In4Ga4SeSTe6 (Pm)

In4Ga4SeSTe6 was modelled from In2Ga2SeTe3 (R3m; itself made from InTe by substitution) by replacing 50% of the Se by S in an ordered pattern.

PBEsol: plane-wave DFT (GPAW), gave the structure
PET-MAD-S 1.6: machine-learned potential, relaxed for itself

Computing times, on virtual CPUs of a shared Intel Xeon server
Method | k-points | One run
PBEsol (GPAW) | 8×5×2 | 2.2 min on 8 CPUs
r2SCAN (VASP) | 8×5×2 | not given
OFR2 (VASP) | 8×5×2 | not given
PET-MAD-S 1.6 | n/a | under 1 s on 1 CPU
One run is the wall time to compute the 16-atom cell from scratch, at fixed geometry with those k-points, plus any analysis of its bands, orbitals and charges, which differs between methods.

The formation energy's elemental references include the S8 molecule. The density of states is a broadened average over interpolated bands, and can be 20% or more from the value at the Fermi level itself. The k-mesh alone can make changes of about 3% in the density of states, so its trend here is hardly resolved.

The crystal is monoclinic (Pm). Its primitive cell in POSCAR format:
In4Ga4SeSTe6
1.0
-4.1687 0 0
0 -7.1819 -0.0156
0 2.4232 13.4862
Ga S Se In Te
4 1 1 4 6
Direct
0 0.4885 0.4935
0.5 0.0049 0.4902
0 0.2417 0.7368
0.5 0.7477 0.7345
0 0.1276 0.3806
0.5 0.6278 0.3839
0 0.0002 0.9977
0.5 0.4984 0.9971
0.5 0.2533 0.2762
0 0.7653 0.2751
0.5 0.8776 0.1325
0 0.3786 0.1318
0.5 0.3723 0.6212
0 0.8729 0.6186
0 0.6226 0.8645
0.5 0.1204 0.8657

Property | PBEsol | PET-MAD-S 1.6
Formation energy (eV/atom) | −0.289 | −0.340
Volume per atom (Å³) | 25.23 | 26.33
Bulk modulus (GPa) | n/a | 38
Density of states within 0.4 eV of E_F (states/eV per atom) | 0.39 | n/a

It has no band gap in PBEsol.

At 0 K, PET-MAD-S 1.6 finds no imaginary vibration in a supercell of 32 atoms.